Relaxed structures: Cu2Cr2PAs

Shear strain was applied to Cu2Cr2PAs between [110] and [001]. The strain is the decrease of the right angle between them, in hundredths of a radian. Only the atoms relaxed in the strained cells.

Cu2Cr2PAs (P4mm), +1.8% shear strain between [110] and [001], spin-polarized, relaxed in PBEsol (GPAW):
{"group": "Cm", "cell": {"a": 4.916, "b": 4.916, "c": 6.365, "beta": 91.03}, "sites": [["As", "2a", 0.0001, 0.5, 0.2241], ["Cr", "2a", 0.0011, 0.5, 0.8444], ["Cr", "2a", 0.4998, 0.5, 0.1361], ["Cu", "4b", 0.2493, 0.2496, 0.5099], ["P", "2a", 0.0004, 0, 0.7756]]}

Cu2Cr2PAs (P4mm), +3.6% shear strain between [110] and [001], spin-polarized, relaxed in PBEsol (GPAW):
{"group": "Cm", "cell": {"a": 4.916, "b": 4.916, "c": 6.365, "beta": 92.06}, "sites": [["As", "2a", 0.4998, 0, 0.7761], ["Cr", "2a", 0.0004, 0, 0.8639], ["Cr", "2a", 0.4977, 0, 0.1556], ["Cu", "4b", 0.2515, 0.2508, 0.4901], ["P", "2a", 0.4991, 0.5, 0.2243]]}

Cu2Cr2PAs (P4mm), +5.4% shear strain between [110] and [001], spin-polarized, relaxed in PBEsol (GPAW):
{"group": "Cm", "cell": {"a": 4.917, "b": 4.916, "c": 6.367, "beta": 93.09}, "sites": [["As", "2a", 0.4996, 0, 0.7763], ["Cr", "2a", 0.0006, 0, 0.864], ["Cr", "2a", 0.4965, 0, 0.1554], ["Cu", "4b", 0.2523, 0.2512, 0.49], ["P", "2a", 0.4986, 0.5, 0.2243]]}
